Computed properties of SrCeCuO4 (I4mm)

SrCeCuO4 was built from SrCeNiO4 (I4mm; itself made from Nd2NiO4 by substitution) by replacing Ni by Cu.

How was it computed?
We optimised the atoms and lattice with plane-wave PBE in GPAW, keeping the symmetry. For comparison we relaxed it with the machine-learned potential SevenNet-l3i5.

Computing times, on virtual CPUs of a shared server
Method | k-points | One run
PBE (GPAW) | 9×9×9 | 6.2 min on 8 CPUs
SevenNet-l3i5 | n/a | under 1 s on 1 CPU
One run is the wall time to compute the 7-atom cell from scratch, at fixed geometry with those k-points, plus any analysis of its bands, orbitals and charges, which differs between methods.

A machine-learned potential finds that this structure, once disturbed, distorts and gains at least 37 meV per atom. The density of states is a broadened average over interpolated bands, and can be 20% or more from the value at the Fermi level itself. The orbitals' densities at the program's own Fermi level add up to more than the PBE density of states. Two such values in three are over 10% too low, and some by half.

Where are the atoms?
The crystal is tetragonal (I4mm). Its primitive cell in extended XYZ format, in Å:
7
Lattice="0 -3.7874 0 -3.7874 0 0 1.8937 -1.8937 -6.5351" pbc="T T T"
O -1.894 -3.787 -6.39
O 0 -1.894 -6.39
O 0 -3.787 -2.609
O -1.894 -1.894 -4.237
Cu -1.894 -1.894 -6.495
Sr -1.894 -1.894 -1.847
Ce 0 -3.787 -4.709

What is known of its stability?
At 0 K, SevenNet-l3i5 finds it unstable, with imaginary vibration at the zone centre (down to 120i cm⁻¹).

What does the calculation predict?
Property | Method and value
Formation energy (eV/atom) | PBE gives −2.276
Volume per atom (Å³) | PBE gives 13.39, SevenNet-l3i5 gives 13.37
Density of states at E_F (states/eV per atom) | PBE gives 0.55

It has no band gap in PBE, and the states at the Fermi level are mainly Ce f.